Crystal record: Cu6PbO5 (I4mm)

This crystal was modelled from Na6PbO5 (I4mm) by replacing Na by Cu.

PBE: plane-wave DFT (VASP), gave the structure
MACE-MPA-0: machine-learned potential, relaxed for itself

Computing times, on virtual CPUs of a shared server
Method | k-points | Work | Runs | Total CPU time
PBE (VASP) | 7×7×7 | 6 cells of 12 atoms, relaxed | 39 | 4 h
MACE-MPA-0 | n/a | 6 cells of 12 atoms, relaxed, some with phonons and elastic constants | 135 | 1 min
This crystal was computed as one of a series. A total includes any relaxation, mostly from another method's geometry, and further runs for band edges, spin states, other properties or references, whose cells and meshes can differ.

An atom moved by 1.0 Å as the cell relaxed, so its bonds may not be those that it was built with. The cell's proportions changed by 33% as it relaxed. A machine-learned potential finds that this structure, once disturbed, distorts and gains at least 137 meV per atom.

Property | Method and value
Formation energy (eV/atom) | PBE gives −0.328, MACE-MPA-0 gives −0.432
Volume per atom (Å³) | PBE gives 12.64, MACE-MPA-0 gives 12.72

It has no band gap in PBE, and the states at the Fermi level are mainly Cu d and O p.

At 0 K, MACE-MPA-0 finds it unstable, with imaginary vibration at the zone centre (down to 109i cm⁻¹).

The crystal is tetragonal (I4mm). Its primitive cell in POSCAR format:
Cu6PbO5
1.0
-3.4113 3.4113 3.2593
3.4113 -3.4113 3.2593
3.4113 3.4113 -3.2593
O Cu Pb
5 6 1
Direct
0.2779 0.9695 0.3084
0.5701 0.5701 0
0.9695 0.6611 0.6916
0.6611 0.9695 0.6916
0.9695 0.2779 0.3084
0.6864 0.6864 0.3937
0.2927 0.6864 0
0.6864 0.2927 0
0.2237 0.7237 0.5
0.2927 0.2927 0.6063
0.7237 0.2237 0.5
0.1165 0.1165 0